BeCu3O4 (P-43m)

BeCu3O4 was derived from BeS (F-43m) by replacing 75% of the Be by Cu in an ordered pattern, then replacing S by O.

How was it computed?
Structure relaxed by r2SCAN in our DFT code. Relaxed separately: the hybrid HSE06 (our DFT code), PBEsol (our DFT code) and the hybrid HSE03+SOC (our DFT code).

Computing times, on virtual CPUs of a shared AMD EPYC server
Method | k-points | One run
r2SCAN (our DFT code) | 9×9×9 | 33 s on 1 CPU
r2SCAN (VASP) | 9×9×9 | not given
PBEsol (our DFT code) | 9×9×9 | 22 s on 1 CPU
HSE06 (our DFT code) | 7×7×7 | 37 s on 4 CPUs
HSE03+SOC (our DFT code) | 7×7×7 | 1.7 min on 12 CPUs
One run is the wall time to compute the 8-atom cell from scratch, at fixed geometry with those k-points, plus any analysis of its bands, orbitals and charges, which differs between methods.

HSE06 tends to make a metal's bands too wide and its moments too large, so a GGA is often nearer to measurement. HSE03+SOC tends to make a metal's bands too wide and its moments too large, so a GGA is often nearer to measurement. HSE03 is the screened hybrid HSE with about the range that was first printed for it, which is shorter than HSE06's. The density of states is a broadened average over interpolated bands, and can be 20% or more from the value at the Fermi level itself.

What does the calculation predict?
Property | Method and value
Formation energy (eV/atom) | r2SCAN gives −1.104, HSE06 gives −0.821, PBEsol gives −1.002
Volume per atom (Å³) | r2SCAN gives 9.84, HSE06 gives 9.88, PBEsol gives 9.77, HSE03+SOC gives 9.91
Density of states at E_F (states/eV per atom) | r2SCAN gives 0.65, HSE06 gives 0.45, PBEsol gives 0.69, HSE03+SOC gives 0.42
Highest phonon at Γ (cm⁻¹) | HSE06 gives 737, PBEsol gives 722, HSE03+SOC gives 739

It has no band gap in r2SCAN, and the states at the Fermi level are mainly Cu d and O p. It has none in HSE06 or HSE03+SOC either. PBEsol+DMFT in the program w2dynamics has no result, as its Monte Carlo chains kept copper's hole in too low an orbital.

What is known of its stability?
At 0 K, r2SCAN in the program VASP finds it unstable against strain, though PBEsol finds no imaginary vibration at the zone centre.

Where are the atoms?
The crystal is cubic (P-43m). Its primitive cell in POSCAR format:
BeCu3O4
1.0
0 0 -4.2858
0 -4.2858 0
-4.2858 0 0
Cu Be O
3 1 4
Direct
0 0 0
0 0.5 0.5
0.5 0 0.5
0.5 0.5 0
0.281 0.281 0.219
0.281 0.719 0.781
0.719 0.281 0.781
0.719 0.719 0.219